Relaxed structures: Pb3C2Ge

The amount of B in Pb3C2Ge was varied, by putting it in place of one C atom (site 2 of 2) in cells of 54, 24 and 12 atoms. In each cell the atoms and the lattice relaxed.

B substituting for C (site 2 of 2) in Pb3C2Ge (P3m1), 5.56% B, relaxed in PBE:
{"group": "R3m", "cell": {"a": 11.935, "c": 31.009}, "sites": [["B", "3a", 0, 0, 0.6716], ["C", "3a", 0, 0, 0.0067], ["C", "3a", 0, 0, 0.3395], ["C", "9b", 0.2212, 0.1106, 0.7723], ["C", "9b", 0.222, 0.111, 0.4392], ["C", "9b", 0.2221, 0.4441, 0.7727], ["C", "18c", 0.0002, 0.3317, 0.0063], ["Ge", "9b", 0.1064, 0.5532, 0.226], ["Ge", "9b", 0.1088, 0.5544, 0.892], ["Ge", "9b", 0.1102, 0.2204, 0.8922], ["Pb", "3a", 0, 0, 0.0826], ["Pb", "3a", 0, 0, 0.4152], ["Pb", "3a", 0, 0, 0.7479], ["Pb", "9b", 0.1093, 0.5546, 0.3174], ["Pb", "9b", 0.1104, 0.5552, 0.9837], ["Pb", "9b", 0.1111, 0.2221, 0.984], ["Pb", "9b", 0.2184, 0.1092, 0.5133], ["Pb", "9b", 0.222, 0.4441, 0.8468], ["Pb", "9b", 0.2222, 0.1111, 0.8458], ["Pb", "18c", 0, 0.3335, 0.0821]]}

B substituting for C (site 2 of 2) in Pb3C2Ge (P3m1), 12.5% B, relaxed in PBE:
{"group": "P3m1", "cell": {"a": 7.94, "c": 10.376}, "sites": [["B", "1a", 0, 0, 0.3175], ["C", "1b", "1/3", "2/3", 0.0216], ["C", "3d", 0.0035, 0.5018, 0.3155], ["C", "3d", 0.3323, 0.1662, 0.0136], ["Ge", "1c", "2/3", "1/3", 0.6549], ["Ge", "3d", 0.1714, 0.3427, 0.6549], ["Pb", "1a", 0, 0, 0.088], ["Pb", "1b", "1/3", "2/3", 0.8025], ["Pb", "1c", "2/3", "1/3", 0.3812], ["Pb", "3d", 0.1671, 0.3342, 0.38], ["Pb", "3d", 0.3307, 0.1654, 0.7925], ["Pb", "3d", 0.501, 0.002, 0.0883]]}

B substituting for C (site 2 of 2) in Pb3C2Ge (P3m1), 25% B, relaxed in PBE:
12
Lattice="3.9703 0 0 -1.9851 3.4383 0 0 0 20.8501" pbc="T T T"
C 0 0 0.123
Pb 0 2.292 0.929
B 0 2.292 3.357
Pb 1.985 1.146 3.926
Ge 1.985 1.146 6.805
Pb 0 0 8.313
C 0 0 10.614
Pb 0 2.292 11.346
C 0 2.292 13.692
Pb 1.985 1.146 14.406
Ge 1.985 1.146 17.242
Pb 0 0 18.71
